Relaxed structures: Hf3TaC2N2

In Hf3TaC2N2, one Hf atom in 12 (next to 6 N) was replaced by Ti or Zr. All runs used one cell of 32 atoms, in which the atoms and the lattice relaxed.

Hf3TaC2N2 (R-3m), relaxed in PBE (VASP):
{"group": "R-3m", "cell": {"a": 3.22, "c": 31.454}, "sites": [["C", "6c", 0, 0, 0.1259], ["Hf", "3a", 0, 0, 0], ["Hf", "6c", 0, 0, 0.2483], ["N", "6c", 0, 0, 0.3743], ["Ta", "3b", 0, 0, 0.5]]}

Ti substituting for Hf (next to 6 N) in Hf3TaC2N2 (R-3m), 1 in 12, relaxed in PBE (VASP):
{"group": "R-3m", "cell": {"a": 6.418, "c": 31.374}, "sites": [["C", "6c", 0, 0, 0.1258], ["C", "18h", 0, 0.5, 0.1257], ["Hf", "6c", 0, 0, 0.2484], ["Hf", "9e", 0, 0.5, 0], ["Hf", "18h", 0.0023, 0.5011, 0.7509], ["N", "6c", 0, 0, 0.374], ["N", "18h", 0.0009, 0.5004, 0.6261], ["Ta", "3b", 0, 0, 0.5], ["Ta", "9d", 0, 0.5, 0.5], ["Ti", "3a", 0, 0, 0]]}

Zr substituting for Hf (next to 6 N) in Hf3TaC2N2 (R-3m), 1 in 12, relaxed in PBE (VASP):
{"group": "R-3m", "cell": {"a": 6.443, "c": 31.493}, "sites": [["C", "6c", 0, 0, 0.1259], ["C", "18h", 0.0004, 0.5002, 0.126], ["Hf", "6c", 0, 0, 0.2482], ["Hf", "9e", 0, 0.5, 0], ["Hf", "18h", 0.0006, 0.5003, 0.7517], ["N", "6c", 0, 0, 0.3742], ["N", "18h", 0.0051, 0.5025, 0.3749], ["Ta", "3b", 0, 0, 0.5], ["Ta", "9d", 0, 0.5, 0.5], ["Zr", "3a", 0, 0, 0]]}
